Computed properties of La2Al2TeS3 (Pm)

This crystal was derived from LaGaSe2 (Pmc21) by replacing 25% of the Se by Te in an ordered pattern, then replacing Ga by Al, then replacing Se by S.

We optimised the atoms and lattice with plane-wave r2SCAN in our DFT code, keeping the symmetry. For comparison we relaxed it with the hybrid HSE06 (VASP), PBEsol (our DFT code) and the machine-learned potential MACE-MPA-0.

Computing times, on virtual CPUs of a shared AMD EPYC server
Method | k-points | One run
r2SCAN (our DFT code) | 10×7×5 | 2 min on 2 CPUs
PBEsol (our DFT code) | 10×7×5 | 95 s on 1 CPU
HSE06 (VASP) | 4×3×2 | not given
MACE-MPA-0 | n/a | under 1 s on 1 CPU
One run is the wall time to compute the 8-atom cell from scratch, at fixed geometry with those k-points, plus any analysis of its bands, orbitals and charges, which differs between methods. Semilocal runs correct the energies, forces and stresses of HSE06 (VASP) for a coarse k-mesh, and a single run's time leaves them out.

Spin-orbit coupling is left out of the properties listed below, though the crystal holds Te. The formation energy's elemental references include the S8 molecule. The HSE06 k-mesh is coarse, which can put its gap about 0.05 eV off.

The crystal is monoclinic (Pm). Its primitive cell in extended XYZ format, in Å:
8
Lattice="4.0675 0 0 0 5.9103 0.0211 0 0.0281 7.9794" pbc="T T T"
Al 2.034 2.937 1.2
Al 2.034 3.095 5.541
Te 0 2.24 2.897
S 0 3.642 6.815
S 2.034 0.766 5.745
S 2.034 5.182 1.701
La 0 0.737 7.927
La 0 5.169 4.071

Property | r2SCAN | HSE06 | PBEsol | MACE-MPA-0
Band gap (eV) | 0.21 | 0.37 | 0.00 | n/a
Formation energy (eV/atom) | −1.581 | −1.535 | −1.420 | −1.368
Volume per atom (Å³) | 23.98 | 23.54 | 22.77 | 23.82
Bulk modulus (GPa) | n/a | n/a | 67 | 57
Shear modulus (GPa) | n/a | n/a | 43 | 31
Debye temperature from elasticity (K) | n/a | n/a | 337 | 292

LDA in the program GPAW has no result, as it didn't converge within the allowed steps. mBJ in the program VASP has no result, as it failed a test of convergence.

At 0 K, r2SCAN finds no imaginary vibration at the zone centre.